Relaxed structures: TiPdGe

In TiPdGe, one Ti atom in 9 was replaced by Cr, Ru or Pt. All runs used one cell of 27 atoms, in which the atoms and the lattice relaxed.

TiPdGe (P31m), relaxed in r2SCAN+rVV10:
{"group": "P31m", "cell": {"a": 6.572, "c": 3.706}, "sites": [["Ge", "1a", 0, 0, 0.9997], ["Ge", "2b", "1/3", "2/3", 0.5004], ["Pd", "3c", 0, 0.7408, 0.4996], ["Ti", "3c", 0, 0.4122, 0.0003]]}

Cr substituting for Ti in TiPdGe (P31m), 1 in 9, spin-polarized, relaxed in r2SCAN:
27
Lattice="-3.2839 5.7032 3.7375 -3.2839 -5.7032 3.7375 6.5683 0 3.738" pbc="T T T"
Ti -1.366 -2.368 3.739
Ge -0.044 0 3.738
Cr 2.696 0 3.736
Ti -1.366 2.368 3.739
Pd -2.431 -4.241 5.625
Ge 0.009 -3.8 5.595
Ge -3.277 -1.906 5.606
Ge 3.29 -1.901 5.61
Pd 0.852 -1.463 5.589
Pd -1.695 0 5.639
Pd 4.869 0 5.592
Pd 0.852 1.463 5.589
Ge -3.277 1.906 5.606
Ge 3.29 1.901 5.61
Ge 0.009 3.8 5.595
Pd -2.431 4.241 5.625
Ti 1.93 -3.352 7.473
Ti -1.355 -2.368 7.471
Ge -6.561 0 7.474
Ti -3.861 0 7.469
Ge 0.007 0 7.483
Ti 2.718 0 7.477
Ti -1.355 2.368 7.471
Ti 1.93 3.352 7.473
Pd 0.855 -1.475 9.349
Pd -1.701 0 9.343
Pd 0.855 1.475 9.349

Cr substituting for Ti in TiPdGe (P31m), 1 in 9, spin-polarized, relaxed in PBEsol:
27
Lattice="-3.2643 5.6551 3.699 -3.2643 -5.6551 3.699 6.5304 0 3.7006" pbc="T T T"
Ti -1.356 -2.341 3.696
Ge 0.013 0 3.702
Cr 2.689 0 3.707
Ti -1.356 2.341 3.696
Ge -3.26 -1.885 5.544
Ge 3.266 -1.861 5.533
Pd 4.861 0 5.54
Ge -3.26 1.885 5.544
Ge 3.266 1.861 5.533
Pd -2.421 -4.203 5.557
Ge -0.004 -3.787 5.559
Pd 0.837 -1.461 5.555
Pd -1.674 0 5.551
Pd 0.837 1.461 5.555
Ge -0.004 3.787 5.559
Pd -2.421 4.203 5.557
Ti 1.933 -3.323 7.392
Ti -1.362 -2.35 7.403
Ge -6.505 0 7.39
Ti -3.824 0 7.386
Ge -0.022 0 7.413
Ti 2.695 0 7.399
Ti -1.362 2.35 7.403
Ti 1.933 3.323 7.392
Pd 0.842 -1.475 9.244
Pd 0.842 1.475 9.244
Pd -1.687 0 9.273

Cr substituting for Ti in TiPdGe (P31m), 1 in 9, spin-polarized, relaxed in r2SCAN+rVV10:
27
Lattice="-3.2737 5.684 3.7248 -3.2737 -5.684 3.7248 6.5478 0 3.7251" pbc="T T T"
Ti -1.362 -2.36 3.726
Ge -0.038 0 3.725
Cr 2.689 0 3.723
Ti -1.362 2.36 3.726
Pd -2.426 -4.227 5.604
Ge 0.007 -3.789 5.579
Ge -3.267 -1.899 5.587
Ge 3.279 -1.892 5.588
Pd 0.848 -1.458 5.572
Pd -1.687 0 5.616
Pd 4.857 0 5.572
Pd 0.848 1.458 5.572
Ge -3.267 1.899 5.587
Ge 3.279 1.892 5.588
Ge 0.007 3.789 5.579
Pd -2.426 4.227 5.604
Ti 1.925 -3.34 7.447
Ti -1.353 -2.36 7.447
Ge -6.54 0 7.447
Ti -3.847 0 7.444
Ti -1.353 2.36 7.447
Ti 1.925 3.34 7.447
Ge 0.005 0 7.458
Ti 2.71 0 7.452
Pd 0.851 -1.47 9.316
Pd -1.695 0 9.312
Pd 0.851 1.47 9.316

Cr substituting for Ti in TiPdGe (P31m), 1 in 9, spin-polarized, relaxed in HSE06 (doubtful: the cells may be in different spin or electronic states, so their differences needn't come from the stated change):
27
Lattice="-3.2847 5.7148 3.7281 -3.2847 -5.7148 3.7281 6.5693 0 3.728" pbc="T T T"
Pd 0.84 -1.472 1.917
Pd 0.84 1.472 1.917
Ti -1.38 -2.386 3.723
Ge -0.097 0 3.725
Cr 2.68 0 3.727
Ti -1.38 2.386 3.723
Pd 0.844 -1.468 5.533
Pd 4.882 0 5.538
Pd 0.844 1.468 5.533
Ge 0.012 -3.814 5.572
Ge -3.282 -1.896 5.594
Ge 3.287 -1.906 5.607
Ge -3.282 1.896 5.594
Ge 3.287 1.906 5.607
Ge 0.012 3.814 5.572
Pd -1.677 0 5.655
Ti 1.929 -3.352 7.464
Ti -1.348 -2.356 7.45
Ge -6.518 0 7.463
Ti -3.859 0 7.461
Ge 0.05 0 7.453
Ti 2.722 0 7.452
Ti -1.348 2.356 7.45
Ti 1.929 3.352 7.464
Pd 0.843 -1.476 9.321
Pd -1.676 0 9.334
Pd 0.843 1.476 9.321

Ru substituting for Ti in TiPdGe (P31m), 1 in 9, relaxed in r2SCAN:
27
Lattice="-3.2789 5.653 3.7433 -3.2789 -5.653 3.7433 6.5626 0 3.7476" pbc="T T T"
Pd -1.622 0 1.911
Ti -1.368 -2.33 3.73
Ti -1.368 2.33 3.73
Ge 0.142 0 3.765
Ru 2.693 0 3.785
Pd -2.438 -4.187 5.596
Ge -0.018 -3.831 5.64
Ge -3.275 -1.87 5.602
Ge 3.278 -1.815 5.59
Pd -1.666 0 5.575
Ge 3.278 1.815 5.59
Ge -3.275 1.87 5.602
Ge -0.018 3.831 5.64
Pd -2.438 4.187 5.596
Pd 0.818 -1.499 5.673
Pd 0.818 1.499 5.673
Ti 1.969 -3.346 7.484
Ti -1.402 -2.378 7.499
Ge -6.511 0 7.459
Ti -3.831 0 7.462
Ge -0.079 0 7.509
Ti 2.689 0 7.474
Ti -1.402 2.378 7.499
Ti 1.969 3.346 7.484
Pd 0.84 -1.509 9.337
Pd 0.84 1.509 9.337
Pd -1.676 0 9.39

Ru substituting for Ti in TiPdGe (P31m), 1 in 9, relaxed in PBEsol:
27
Lattice="-3.2611 5.622 3.7112 -3.2611 -5.622 3.7112 6.5268 0 3.7154" pbc="T T T"
Pd -1.612 0 1.888
Ti -1.356 -2.322 3.701
Ge 0.133 0 3.732
Ti -1.356 2.322 3.701
Ru 2.681 0 3.753
Pd -2.428 -4.167 5.549
Ge 3.26 -1.81 5.545
Pd -1.65 0 5.525
Ge 3.26 1.81 5.545
Pd -2.428 4.167 5.549
Ge -0.018 -3.811 5.593
Ge -3.258 -1.858 5.552
Pd 0.812 -1.488 5.626
Pd 0.812 1.488 5.626
Ge -3.258 1.858 5.552
Ge -0.018 3.811 5.593
Ti 1.956 -3.324 7.422
Ti -1.396 -2.366 7.433
Ge -6.474 0 7.396
Ti -3.808 0 7.395
Ge -0.075 0 7.443
Ti 2.675 0 7.409
Ti -1.396 2.366 7.433
Ti 1.956 3.324 7.422
Pd 0.833 -1.494 9.254
Pd -1.661 0 9.312
Pd 0.833 1.494 9.254

Ru substituting for Ti in TiPdGe (P31m), 1 in 9, relaxed in r2SCAN+rVV10:
27
Lattice="-3.2685 5.6346 3.7312 -3.2685 -5.6346 3.7312 6.5414 0 3.7351" pbc="T T T"
Pd -1.616 0 1.902
Ti -1.362 -2.325 3.719
Ti -1.362 2.325 3.719
Ge 0.14 0 3.751
Ru 2.686 0 3.771
Pd -2.432 -4.175 5.578
Ge -0.018 -3.818 5.621
Ge -3.264 -1.864 5.584
Ge 3.266 -1.81 5.573
Pd -1.658 0 5.556
Ge 3.266 1.81 5.573
Ge -3.264 1.864 5.584
Ge -0.018 3.818 5.621
Pd -2.432 4.175 5.578
Pd 0.814 -1.492 5.654
Pd 0.814 1.492 5.654
Ge -6.49 0 7.435
Ti -3.818 0 7.438
Ti 1.96 -3.334 7.46
Ti -1.398 -2.372 7.475
Ge -0.078 0 7.484
Ti 2.68 0 7.451
Ti -1.398 2.372 7.475
Ti 1.96 3.334 7.46
Pd 0.836 -1.502 9.307
Pd 0.836 1.502 9.307
Pd -1.668 0 9.359

Ru substituting for Ti in TiPdGe (P31m), 1 in 9, relaxed in HSE06:
27
Lattice="-3.2745 5.6404 3.7242 -3.2745 -5.6404 3.7242 6.5541 0 3.7288" pbc="T T T"
Pd -1.617 0 1.905
Ti -1.377 -2.325 3.708
Ge 0.154 0 3.749
Ti -1.377 2.325 3.708
Ru 2.697 0 3.768
Pd -1.677 0 5.533
Pd -2.428 -4.177 5.564
Ge -0.017 -3.82 5.616
Ge -3.272 -1.868 5.576
Ge 3.278 -1.807 5.558
Ge 3.278 1.807 5.558
Ge -3.272 1.868 5.576
Ge -0.017 3.82 5.616
Pd -2.428 4.177 5.564
Pd 0.823 -1.496 5.652
Pd 0.823 1.496 5.652
Ti 1.979 -3.344 7.445
Ge -6.497 0 7.417
Ti -3.818 0 7.438
Ti 2.683 0 7.426
Ti 1.979 3.344 7.445
Ti -1.411 -2.371 7.464
Ge -0.106 0 7.469
Ti -1.411 2.371 7.464
Pd 0.841 -1.51 9.284
Pd 0.841 1.51 9.284
Pd -1.68 0 9.35

Pt substituting for Ti in TiPdGe (P31m), 1 in 9, relaxed in r2SCAN:
27
Lattice="-3.2858 5.6876 3.746 -3.2858 -5.6876 3.746 6.5639 0 3.7391" pbc="T T T"
Ti -1.363 -2.363 3.743
Ti -1.363 2.363 3.743
Ge 0.021 0 3.751
Pt 2.645 0 3.753
Pd -2.45 -4.215 5.612
Ge -0.007 -3.822 5.614
Ge -3.275 -1.887 5.609
Ge 3.282 -1.866 5.604
Pd 0.821 -1.484 5.639
Pd -1.677 0 5.626
Pd 4.903 0 5.617
Pd 0.821 1.484 5.639
Ge -3.275 1.887 5.609
Ge 3.282 1.866 5.604
Ge -0.007 3.822 5.614
Pd -2.45 4.215 5.612
Ti 1.951 -3.348 7.482
Ti -1.379 -2.386 7.491
Ge -6.544 0 7.475
Ti -3.855 0 7.463
Ge -0.043 0 7.513
Ti 2.701 0 7.48
Ti -1.379 2.386 7.491
Ti 1.951 3.348 7.482
Pd 0.852 -1.49 9.354
Pd -1.697 0 9.37
Pd 0.852 1.49 9.354

Pt substituting for Ti in TiPdGe (P31m), 1 in 9, relaxed in PBEsol:
27
Lattice="-3.2641 5.6452 3.7231 -3.2641 -5.6452 3.7231 6.5223 0 3.7177" pbc="T T T"
Ti -1.355 -2.347 3.718
Ge 0.014 0 3.729
Pt 2.64 0 3.733
Ti -1.355 2.347 3.718
Pd -2.435 -4.194 5.579
Ge -0.008 -3.795 5.578
Ge -3.253 -1.876 5.576
Ge 3.258 -1.849 5.577
Pd 0.813 -1.468 5.606
Pd -1.658 0 5.594
Pd 4.878 0 5.571
Pd 0.813 1.468 5.606
Ge 3.258 1.849 5.577
Ge -3.253 1.876 5.576
Ge -0.008 3.795 5.578
Pd -2.435 4.194 5.579
Ti 1.937 -3.321 7.44
Ti -1.371 -2.371 7.447
Ge -6.492 0 7.425
Ti -3.824 0 7.407
Ti 2.69 0 7.449
Ti -1.371 2.371 7.447
Ti 1.937 3.321 7.44
Ge -0.038 0 7.47
Pd 0.841 -1.479 9.293
Pd -1.679 0 9.319
Pd 0.841 1.479 9.293

Pt substituting for Ti in TiPdGe (P31m), 1 in 9, relaxed in r2SCAN+rVV10:
27
Lattice="-3.2749 5.6688 3.7329 -3.2749 -5.6688 3.7329 6.5424 0 3.7262" pbc="T T T"
Ti -1.36 -2.355 3.731
Ge 0.019 0 3.737
Pt 2.639 0 3.739
Ti -1.36 2.355 3.731
Pd -2.442 -4.202 5.594
Ge -0.006 -3.81 5.595
Ge -3.265 -1.881 5.591
Ge 3.27 -1.859 5.585
Pd 0.818 -1.477 5.617
Pd -1.67 0 5.606
Pd 4.888 0 5.594
Pd 0.818 1.477 5.617
Ge -3.265 1.881 5.591
Ge 3.27 1.859 5.585
Ge -0.006 3.81 5.595
Pd -2.442 4.202 5.594
Ge -6.52 0 7.449
Ti -3.842 0 7.437
Ti 1.943 -3.336 7.456
Ti -1.373 -2.378 7.463
Ge -0.039 0 7.486
Ti 2.694 0 7.456
Ti -1.373 2.378 7.463
Ti 1.943 3.336 7.456
Pd 0.846 -1.485 9.322
Pd -1.688 0 9.338
Pd 0.846 1.485 9.322

Pt substituting for Ti in TiPdGe (P31m), 1 in 9, relaxed in HSE06:
27
Lattice="-3.2965 5.6922 3.7025 -3.2965 -5.6922 3.7025 6.5818 0 3.6926" pbc="T T T"
Ti -1.366 -2.368 3.692
Ge 0.039 0 3.712
Pt 2.65 0 3.713
Ti -1.366 2.368 3.692
Pd -2.449 -4.219 5.539
Ge -3.281 -1.893 5.54
Ge 3.298 -1.88 5.531
Pd -1.704 0 5.53
Ge -3.281 1.893 5.54
Ge 3.298 1.88 5.531
Pd -2.449 4.219 5.539
Ge -0.012 -3.813 5.557
Pd 0.834 -1.486 5.591
Pd 4.907 0 5.572
Pd 0.834 1.486 5.591
Ge -0.012 3.813 5.557
Ti 1.962 -3.361 7.391
Ti -1.401 -2.386 7.409
Ti -3.864 0 7.399
Ge -0.089 0 7.422
Ti 2.695 0 7.359
Ti -1.401 2.386 7.409
Ti 1.962 3.361 7.391
Pd 0.874 -1.482 9.234
Pd 0.874 1.482 9.234
Pd -1.726 0 9.257
Ge -0.001 0 11.077
